Ga5P4As (Imm2)

Ga5P4As was modelled from Al5P4As (Imm2; itself made from AlP by substitution) by replacing Al by Ga.

We optimised the atoms and lattice with plane-wave PBE in our DFT code, keeping the symmetry. We then ran the hybrid HSE06@PBE (GPAW) on the result. For comparison we relaxed it with the machine-learned potential PET-OMat-S+D3(BJ).

Computing times, on virtual CPUs of a shared Intel Xeon (Granite Rapids) server
Method | k-points | One run
PBE (our DFT code) | 6×6×6 | 3.4 min on 1 CPU
SCAN (VASP) | 6×6×6 | not given
HSE06@PBE (GPAW) | 3×3×3 | not given
PET-OMat-S+D3(BJ) | n/a | under 1 s on 1 CPU
One run is the wall time to compute the 10-atom cell from scratch, at fixed geometry with those k-points, plus any analysis of its bands, orbitals and charges, which differs between methods.

The formation energy's elemental references include orthorhombic P.

data_Ga5P4As
_symmetry_space_group_name_H-M 'Imm2'
_symmetry_Int_Tables_number 44
_cell_length_a 3.929
_cell_length_b 19.633
_cell_length_c 5.548
_cell_angle_alpha 90
_cell_angle_beta 90
_cell_angle_gamma 90
loop_
_atom_site_label
_atom_site_fract_x
_atom_site_fract_y
_atom_site_fract_z
Ga1 0 0.3965 0.9963
Ga2 0 0 0.0139
Ga3 0 0.1999 0.9968
P1 0 0.1016 0.2504
P2 0 0.2985 0.2497
As1 0 0.5 0.2498

Method | Band gap (eV) | Formation energy (eV/atom) | Volume per atom (Å³) | Bulk modulus (GPa)
PBE | 1.22 | −0.412 | 21.40 | 73
HSE06@PBE | 2.08 | n/a | n/a | n/a
PET-OMat-S+D3(BJ) | n/a | −0.378 | 20.69 | 78

In PBE the gap is direct; the valence edge is mainly P p and As p; the conduction edge is mainly Ga s and P s.

The measured band gap is 2.2 eV at 300 K (quoted by Dudarev, 2023; on samples of about this composition whose sites are disordered), while HSE06@PBE gives 2.08 eV. The measured highest zone-centre phonon is 360 cm⁻¹ at 300 K (Chen, 1965; one of 2 reports; on samples of about this composition whose sites are disordered), while PBE gives 366 cm⁻¹.

At 0 K, PBE finds no imaginary vibration at the zone centre.